Orthorhombic YSc3Sb3Te from first principles

YSc3Sb3Te was modelled from Sc4Sb3Te (Cmmm) by replacing 25% of the Sc by Y in an ordered pattern, then rearranging the Y and Sc atoms into a pattern of space group Imma.

How was it computed?
The geometry is from r2SCAN (VASP, 450 eV cutoff) under symmetry constraints. Values from PBEsol (VASP) and the machine-learned potential PET-OMat-S follow a separate relaxation.

Computing times, on virtual CPUs of a shared AMD EPYC server
Method | k-points | One run
r2SCAN (VASP) | 5×5×5 | not given
r2SCAN (GPAW) | 5×5×5 | 2.5 h on 8 CPUs
PBEsol (VASP) | 5×5×5 | not given
OFR2 (VASP) | 5×5×5 | not given
PET-OMat-S | n/a | under 1 s on 1 CPU
One run is the wall time to compute the 16-atom cell from scratch, at fixed geometry with those k-points, plus any analysis of its bands, orbitals and charges, which differs between methods.

The density of states is a broadened average over interpolated bands, and can be 20% or more from the value at the Fermi level itself. The k-mesh alone can make changes of about 3% in the density of states, so its trend here is hardly resolved.

Where are the atoms?
The crystal is orthorhombic (Imma). Its primitive cell in extended XYZ format, in Å:
16
Lattice="8.4585 0 0 0 0 8.4527 4.2292 -5.9866 4.2263" pbc="T T T"
Y 2.055 0 0
Y 6.227 0 4.226
Sc 2.107 0 4.226
Sc 6.175 0 0
Sc 4.141 -2.942 2.113
Sc 4.141 -2.942 6.34
Sc 8.37 -3.045 6.34
Sc 8.37 -3.045 10.566
Sb 4.141 0 2.113
Sb 4.141 0 6.34
Sb 6.255 -2.993 4.226
Sb 6.255 -2.993 8.453
Sb 10.485 -2.993 8.453
Sb 10.485 -2.993 4.226
Te 8.37 0 2.113
Te 8.37 0 6.34

What is known of its stability?
At 0 K, PET-OMat-S finds no imaginary vibration at the zone centre. In r2SCAN another ordering, of space group Amm2, lies 14 meV/atom lower.

What does the calculation predict?
Property | r2SCAN | PBEsol | PET-OMat-S
Formation energy (eV/atom) | −1.247 | −1.085 | −1.040
Volume per atom (Å³) | 26.75 | 25.64 | 26.77
Bulk modulus (GPa) | n/a | n/a | 61
Density of states within 0.4 eV of E_F (states/eV per atom) | 0.35 | 0.35 | n/a

It has no band gap in r2SCAN, and the states at the Fermi level are mainly Sc d.